Relaxed structures: TiV5

Films of TiV5 with (110) faces were cut to different thicknesses. Each has the bulk's composition, and bare surfaces. Indices refer to the conventional cell of the ordered crystal (C2/m). On the cubic axes of the simpler crystal in which Ti and V aren't told apart, (110) is of the type {211}. The in-plane lattice was held at the bulk's, and all atoms relaxed.

TiV5 (C2/m), relaxed in PBEsol:
{"group": "C2/m", "cell": {"a": 9.046, "b": 4.169, "c": 5.268, "beta": 125.43}, "sites": [["Ti", "2a", 0, 0, 0], ["V", "2c", 0, 0, 0.5], ["V", "4i", 0.1593, 0.5, 0.4866], ["V", "4i", 0.1771, 0.5, 0.9983]]}

The (110) surface of TiV5 (C2/m), 3.6 Å film, relaxed in r2SCAN:
6
Lattice="5.0251 0.0077 0 -2.2117 4.5246 0 0 0 15.4708" pbc="T T F"
V 0.976 1.397 6.716
V 2.117 3.83 6.715
V 3.164 1.176 7.735
Ti -0.454 3.435 7.735
V 0.328 0.948 8.755
V 2 3.048 8.755

The (110) surface of TiV5 (C2/m), 3.6 Å film, relaxed in PBEsol:
6
Lattice="4.9802 -0.0046 0 -2.203 4.4807 0 0 0 15.4708" pbc="T T F"
V 0.959 1.393 6.718
V 2.103 3.784 6.718
V 3.133 1.156 7.735
Ti -0.458 3.398 7.735
V 0.327 0.923 8.753
V 1.96 3.008 8.753

The (110) surface of TiV5 (C2/m), 7.3 Å film, relaxed in r2SCAN:
12
Lattice="5.0251 0.0077 0 -2.2117 4.5246 0 0 0 19.0974" pbc="T T F"
V 1.049 1.379 6.743
V 1.972 3.948 6.704
Ti -0.509 3.439 7.618
V 3.124 1.18 7.923
V 0.393 0.832 8.894
V 1.806 3.077 8.881
V 2.669 0.423 10.204
V -0.956 2.702 10.217
V 4.962 0.082 11.174
Ti 1.359 2.341 11.479
V 3.902 1.839 12.394
V -0.2 4.401 12.354

The (110) surface of TiV5 (C2/m), 7.3 Å film, relaxed in PBEsol:
12
Lattice="4.9802 -0.0046 0 -2.203 4.4807 0 0 0 19.0974" pbc="T T F"
V 1.964 3.877 6.723
V 1.009 1.36 6.755
Ti -0.514 3.397 7.639
V 3.089 1.156 7.918
V 0.383 0.819 8.906
V 1.78 3.037 8.895
V 2.648 0.415 10.191
V -0.952 2.678 10.203
V 4.923 0.074 11.179
Ti 1.342 2.317 11.459
V -0.181 4.355 12.343
V 3.845 1.833 12.374

The (110) surface of TiV5 (C2/m), 10.9 Å film, relaxed in r2SCAN:
18
Lattice="5.0251 0.0077 0 -2.2117 4.5246 0 0 0 22.7241" pbc="T T F"
V 1.896 3.9 6.738
V 0.956 1.318 6.766
Ti -0.598 3.403 7.641
V 3.026 1.149 7.946
V 0.29 0.786 8.945
V 1.719 3.055 8.876
V 2.616 0.345 10.218
V -1.071 2.686 10.185
V 4.922 0.086 11.362
Ti 1.304 2.345 11.362
V 3.678 2.004 12.539
V -0.009 4.345 12.506
V 0.888 1.634 13.848
V 2.318 3.904 13.779
V -0.419 3.541 14.778
Ti 3.206 1.287 15.083
V 0.712 0.79 15.986
V 1.652 3.372 15.958

The (110) surface of TiV5 (C2/m), 10.9 Å film, relaxed in PBEsol:
18
Lattice="4.9802 -0.0046 0 -2.203 4.4807 0 0 0 22.7241" pbc="T T F"
V 0.941 1.306 6.776
V 1.905 3.837 6.761
Ti -0.585 3.362 7.669
V 3.006 1.123 7.939
V 1.711 3.012 8.899
V 0.294 0.776 8.957
V 2.599 0.346 10.216
V -1.057 2.658 10.192
V 4.878 0.074 11.362
Ti 1.286 2.316 11.362
V 3.63 1.974 12.532
V -0.027 4.286 12.508
V 0.862 1.62 13.825
V 2.279 3.857 13.767
V -0.434 3.509 14.785
Ti 3.158 1.27 15.055
V 1.632 3.326 15.948
V 0.668 0.796 15.963

The (110) surface of TiV5 (C2/m), 14.5 Å film, relaxed in r2SCAN:
24
Lattice="5.0251 0.0077 0 -2.2117 4.5246 0 0 0 26.3507" pbc="T T F"
V 1.038 1.32 6.735
V 1.969 3.908 6.702
Ti -0.522 3.399 7.604
V 3.1 1.144 7.922
V 0.363 0.785 8.917
V 1.791 3.053 8.853
V 2.671 0.316 10.187
V -0.997 2.669 10.168
V 4.979 0.067 11.312
Ti 1.362 2.318 11.366
V 3.736 1.975 12.515
V -0.047 4.269 12.561
V 0.629 1.625 13.836
V 2.2 3.856 13.79
Ti 3.003 1.282 14.985
V -0.614 3.533 15.039
V 0.337 0.923 16.183
V 1.694 3.284 16.164
V -1.023 2.808 17.434
V 2.574 0.548 17.498
V 1.265 2.456 18.429
Ti 4.888 0.201 18.747
V 3.327 2.28 19.615
V 0.184 4.216 19.649

The (110) surface of TiV5 (C2/m), 14.5 Å film, relaxed in PBEsol:
24
Lattice="4.9802 -0.0046 0 -2.203 4.4807 0 0 0 26.3507" pbc="T T F"
V 1.965 3.869 6.738
V 1.012 1.33 6.757
Ti -0.523 3.379 7.642
V 3.065 1.141 7.93
V 0.354 0.794 8.943
V 1.769 3.029 8.889
V 2.645 0.337 10.196
V -1 2.664 10.188
V 4.924 0.063 11.329
Ti 1.33 2.301 11.37
V 3.67 1.955 12.526
V -0.07 4.226 12.562
V 0.648 1.595 13.824
V 2.184 3.805 13.789
Ti 2.988 1.249 14.981
V -0.607 3.487 15.021
V 0.337 0.891 16.162
V 1.673 3.213 16.154
V -1.017 2.761 17.408
V 2.549 0.521 17.461
V 1.253 2.409 18.421
Ti 4.84 0.171 18.709
V 3.305 2.22 19.594
V 0.149 4.162 19.613
